Relaxed structures: Zr2NbAu

One point defect at a time was put into Zr2NbAu: Nb vacancy; Au-on-Nb antisite. The perfect cell has 32 atoms. Its lattice was held, and the atoms relaxed.

Zr2NbAu (P4/mmm), relaxed in r2SCAN+D3(BJ)-ATM:
{"group": "P4/mmm", "cell": {"a": 3.438, "c": 6.693}, "sites": [["Au", "1d", 0.5, 0.5, 0.5], ["Nb", "1c", 0.5, 0.5, 0], ["Zr", "2g", 0, 0, 0.2442]]}

A neutral Nb vacancy in Zr2NbAu (P4/mmm), 32-atom cell, relaxed in r2SCAN:
{"group": "I4/mmm", "cell": {"a": 9.748, "c": 13.454}, "sites": [["Au", "4d", 0, 0.5, 0.25], ["Au", "4e", 0, 0, 0.2524], ["Au", "8f", 0.25, 0.25, 0.25], ["Nb", "2b", 0, 0, 0.5], ["Nb", "4c", 0, 0.5, 0], ["Nb", "8h", 0.2462, 0.2462, 0.5], ["Zr", "16n", 0, 0.2421, 0.1176], ["Zr", "16n", 0, 0.2523, 0.3763]]}

A neutral Nb vacancy in Zr2NbAu (P4/mmm), 32-atom cell, relaxed in PBEsol:
{"group": "I4/mmm", "cell": {"a": 9.681, "c": 13.2}, "sites": [["Au", "4d", 0, 0.5, 0.25], ["Au", "4e", 0, 0, 0.2531], ["Au", "8f", 0.25, 0.25, 0.25], ["Nb", "2b", 0, 0, 0.5], ["Nb", "4c", 0, 0.5, 0], ["Nb", "8h", 0.2466, 0.2466, 0.5], ["Zr", "16n", 0, 0.242, 0.1182], ["Zr", "16n", 0, 0.2527, 0.3766]]}

A neutral Nb vacancy in Zr2NbAu (P4/mmm), 32-atom cell, relaxed in r2SCAN+D3(BJ)-ATM:
{"group": "I4/mmm", "cell": {"a": 9.724, "c": 13.385}, "sites": [["Au", "4d", 0, 0.5, 0.25], ["Au", "4e", 0, 0, 0.2526], ["Au", "8f", 0.25, 0.25, 0.25], ["Nb", "2b", 0, 0, 0.5], ["Nb", "4c", 0, 0.5, 0], ["Nb", "8h", 0.2463, 0.2463, 0.5], ["Zr", "16n", 0, 0.2418, 0.1177], ["Zr", "16n", 0, 0.2525, 0.3762]]}

A neutral Au-on-Nb antisite in Zr2NbAu (P4/mmm), 32-atom cell, relaxed in r2SCAN:
{"group": "I4/mmm", "cell": {"a": 9.748, "c": 13.454}, "sites": [["Au", "2a", 0, 0, 0], ["Au", "4d", 0, 0.5, 0.25], ["Au", "4e", 0, 0, 0.2545], ["Au", "8f", 0.25, 0.25, 0.25], ["Nb", "2b", 0, 0, 0.5], ["Nb", "4c", 0, 0.5, 0], ["Nb", "8h", 0.2499, 0.2499, 0], ["Zr", "16n", 0, 0.25, 0.3785], ["Zr", "16n", 0, 0.2502, 0.1233]]}

A neutral Au-on-Nb antisite in Zr2NbAu (P4/mmm), 32-atom cell, relaxed in PBEsol:
{"group": "I4/mmm", "cell": {"a": 9.681, "c": 13.2}, "sites": [["Au", "2a", 0, 0, 0], ["Au", "4d", 0, 0.5, 0.25], ["Au", "4e", 0, 0, 0.2533], ["Au", "8f", 0.25, 0.25, 0.25], ["Nb", "2b", 0, 0, 0.5], ["Nb", "4c", 0, 0.5, 0], ["Nb", "8h", 0.25, 0.25, 0.5], ["Zr", "16n", 0, 0.2501, 0.3784], ["Zr", "16n", 0, 0.2505, 0.1233]]}

A neutral Au-on-Nb antisite in Zr2NbAu (P4/mmm), 32-atom cell, relaxed in r2SCAN+D3(BJ)-ATM:
{"group": "I4/mmm", "cell": {"a": 9.724, "c": 13.385}, "sites": [["Au", "2a", 0, 0, 0], ["Au", "4d", 0, 0.5, 0.25], ["Au", "4e", 0, 0, 0.2542], ["Au", "8f", 0.25, 0.25, 0.25], ["Nb", "2b", 0, 0, 0.5], ["Nb", "4c", 0, 0.5, 0], ["Nb", "8h", 0.2498, 0.2498, 0], ["Zr", "16n", 0, 0.25, 0.3784], ["Zr", "16n", 0, 0.2502, 0.1234]]}
